Relaxed structures: Zn10STe9

The amount of I in Zn10STe9 was varied, by putting it in place of one Te atom (site 9 of 9) in cells of 40 and 20 atoms. In each cell the atoms and the lattice relaxed.

Zn10STe9 (Cm), relaxed in PBEsol:
{"group": "Cm", "cell": {"a": 34.668, "b": 4.251, "c": 7.339, "beta": 94.18}, "sites": [["S", "2a", 0.4246, 0, 0.4737], ["Te", "2a", 0.0217, 0, 0.6678], ["Te", "2a", 0.0229, 0.5, 0.1799], ["Te", "2a", 0.1235, 0.5, 0.8751], ["Te", "2a", 0.1248, 0, 0.3741], ["Te", "2a", 0.225, 0.5, 0.5762], ["Te", "2a", 0.2271, 0, 0.0751], ["Te", "2a", 0.3274, 0, 0.772], ["Te", "2a", 0.3284, 0.5, 0.2823], ["Te", "2a", 0.4246, 0.5, 0.9747], ["Zn", "2a", 0.0979, 0, 0.6964], ["Zn", "2a", 0.0983, 0.5, 0.2024], ["Zn", "2a", 0.1996, 0.5, 0.9024], ["Zn", "2a", 0.2004, 0, 0.3983], ["Zn", "2a", 0.3002, 0.5, 0.6025], ["Zn", "2a", 0.3035, 0, 0.1014], ["Zn", "2a", 0.4036, 0, 0.7758], ["Zn", "2a", 0.4044, 0.5, 0.3228], ["Zn", "2a", 0.4925, 0, 0.499], ["Zn", "2a", 0.4997, 0.5, 0.9983]]}

Zn10STe9 (Cm), relaxed in HSE06:
{"group": "Cm", "cell": {"a": 35.138, "b": 4.302, "c": 7.439, "beta": 94.11}, "sites": [["S", "2a", 0.4247, 0, 0.4742], ["Te", "2a", 0.0217, 0, 0.6682], ["Te", "2a", 0.0229, 0.5, 0.1796], ["Te", "2a", 0.1236, 0.5, 0.8749], ["Te", "2a", 0.1247, 0, 0.3743], ["Te", "2a", 0.2251, 0.5, 0.5759], ["Te", "2a", 0.2269, 0, 0.0753], ["Te", "2a", 0.3273, 0, 0.772], ["Te", "2a", 0.3283, 0.5, 0.2816], ["Te", "2a", 0.4247, 0.5, 0.9746], ["Zn", "2a", 0.0979, 0, 0.6967], ["Zn", "2a", 0.0984, 0.5, 0.2021], ["Zn", "2a", 0.1997, 0.5, 0.9021], ["Zn", "2a", 0.2003, 0, 0.3987], ["Zn", "2a", 0.3003, 0.5, 0.6021], ["Zn", "2a", 0.3033, 0, 0.1013], ["Zn", "2a", 0.4035, 0, 0.7766], ["Zn", "2a", 0.4043, 0.5, 0.322], ["Zn", "2a", 0.4926, 0, 0.4991], ["Zn", "2a", 0.4997, 0.5, 0.9985]]}

I substituting for Te (site 9 of 9) in Zn10STe9 (Cm), 5.56% I, spin-polarized, relaxed in r2SCAN:
40
Lattice="-0.5323 -4.3216 7.422 0.5428 -4.2941 -7.4053 17.5455 2.1327 -0.033" pbc="T T T"
Zn 14.48 -2.182 -5.182
Te 17.138 -2.158 -4.96
Zn 7.314 -4.303 -4.445
Te 9.95 -4.312 -4.265
Zn 0.607 -2.151 -3.688
S 2.926 -2.155 -3.532
Zn 10.704 -2.156 -2.962
Te 13.366 -2.153 -2.791
Zn 3.529 -4.295 -2.486
Te 6.173 -4.311 -2.075
Zn 13.989 -4.318 -1.485
Zn 14.18 -0.009 -1.486
Te 16.823 -0.027 -1.388
I 16.828 -4.333 -1.335
Zn 6.955 -2.156 -0.763
Zn 6.955 -6.461 -0.75
Te 9.632 -2.169 -0.558
Te 9.632 -6.472 -0.547
Zn 0.118 -4.149 0.114
Zn 0.109 -0.153 0.098
Te 2.686 -4.325 0.16
Te 2.679 -0.002 0.151
Zn 10.458 -4.318 0.735
Zn 10.45 -0.008 0.72
Te 13.119 -0.018 0.918
Te 13.13 -4.325 0.973
Zn 3.302 -2.159 1.632
Zn 3.287 -6.469 1.664
Te 5.951 -6.476 1.696
Te 5.958 -2.168 1.685
Zn 13.942 -2.14 2.235
Te 16.6 -2.208 2.455
Zn 6.773 -4.322 2.968
Te 9.409 -4.325 3.152
Zn 0.121 -2.164 3.508
S 2.395 -2.166 3.873
Zn 10.164 -2.168 4.456
Te 12.826 -2.195 4.625
Zn 2.994 -4.328 4.929
Te 5.639 -4.326 5.341

I substituting for Te (site 9 of 9) in Zn10STe9 (Cm), 5.56% I, spin-polarized, relaxed in PBEsol:
40
Lattice="-0.5288 -4.2889 7.3691 0.539 -4.2598 -7.3515 17.3873 2.1163 -0.0359" pbc="T T T"
Zn 14.348 -2.162 -5.145
Te 16.983 -2.138 -4.925
Zn 7.251 -4.27 -4.417
Te 9.864 -4.279 -4.239
Zn 0.601 -2.134 -3.662
S 2.907 -2.136 -3.5
Zn 10.609 -2.14 -2.94
Te 13.246 -2.136 -2.773
Zn 3.495 -4.257 -2.459
Te 6.117 -4.278 -2.063
Zn 13.884 -4.284 -1.478
Zn 14.053 -0.009 -1.482
Te 16.673 -0.027 -1.386
I 16.683 -4.3 -1.336
Zn 6.888 -2.139 -0.756
Zn 6.89 -6.41 -0.744
Te 9.54 -2.153 -0.556
Te 9.541 -6.421 -0.545
Zn 0.108 -4.128 0.107
Zn 0.099 -0.142 0.092
Te 2.661 0 0.148
Te 2.667 -4.293 0.157
Zn 10.37 -4.284 0.724
Zn 10.359 -0.008 0.709
Te 13.002 -0.017 0.907
Te 13.016 -4.291 0.962
Zn 3.257 -2.143 1.626
Zn 3.253 -6.419 1.655
Te 5.896 -6.426 1.683
Te 5.896 -2.152 1.672
Zn 13.814 -2.124 2.217
Te 16.448 -2.195 2.437
Zn 6.717 -4.287 2.944
Te 9.33 -4.292 3.126
Zn 0.107 -2.149 3.499
S 2.375 -2.15 3.854
Zn 10.074 -2.15 4.424
Te 12.711 -2.179 4.589
Zn 2.964 -4.288 4.902
Te 5.588 -4.293 5.3

I substituting for Te (site 9 of 9) in Zn10STe9 (Cm), 11.1% I, relaxed in r2SCAN:
20
Lattice="0 4.4038 0 -0.5702 0 7.3542 17.5141 -2.2019 -0.1082" pbc="T T T"
Zn 0.106 0 0.12
Te 2.68 0 0.138
Zn 10.398 0 0.676
Te 13.073 0 0.944
Zn 3.3 2.202 1.592
Te 5.956 2.202 1.651
Zn 13.886 2.202 2.149
Te 16.553 2.202 2.406
Zn 6.735 0 2.907
Te 9.377 0 3.106
Zn 0.204 2.202 3.331
S 2.432 2.202 3.839
Zn 10.118 2.202 4.368
Te 12.794 2.202 4.551
Zn 2.948 0 4.812
Te 5.601 0 5.279
Zn 13.322 0 5.839
I 16.204 0 5.971
Zn 6.373 2.202 6.545
Te 9.049 2.202 6.776

I substituting for Te (site 9 of 9) in Zn10STe9 (Cm), 11.1% I, relaxed in PBEsol:
20
Lattice="0 4.3134 0 -0.5584 0 7.3606 17.4563 -2.1567 -0.0846" pbc="T T T"
Te 2.694 0 0.105
Zn 0.142 0 0.174
Zn 10.367 0 0.693
Te 13.019 0 0.94
Zn 3.294 2.157 1.59
Te 5.933 2.157 1.645
Zn 13.827 2.157 2.17
Te 16.475 2.157 2.42
Zn 6.724 0 2.92
Te 9.345 0 3.105
Zn 0.157 2.157 3.492
S 2.42 2.157 3.815
Zn 10.091 2.157 4.393
Te 12.746 2.157 4.553
Zn 2.973 0 4.816
Te 5.592 0 5.277
Zn 13.315 0 5.866
I 16.168 0 5.959
Zn 6.366 2.157 6.567
Te 9.018 2.157 6.781

I substituting for Te (site 9 of 9) in Zn10STe9 (Cm), 11.1% I, relaxed in HSE06:
20
Lattice="0 4.3822 0 -0.5595 0 7.4572 17.7152 -2.1911 -0.0684" pbc="T T T"
Zn 0.131 0 0.136
Te 2.715 0 0.147
Zn 10.515 0 0.713
Te 13.211 0 0.974
Zn 3.36 2.191 1.624
Te 6.036 2.191 1.672
Zn 14.047 2.191 2.207
Te 16.74 2.191 2.457
Zn 6.821 0 2.964
Te 9.483 0 3.158
Zn 0.199 2.191 3.459
S 2.459 2.191 3.875
Zn 10.243 2.191 4.449
Te 12.938 2.191 4.624
Zn 3.009 0 4.933
Te 5.689 0 5.36
Zn 13.476 0 5.956
I 16.394 0 6.086
Zn 6.479 2.191 6.656
Te 9.175 2.191 6.878
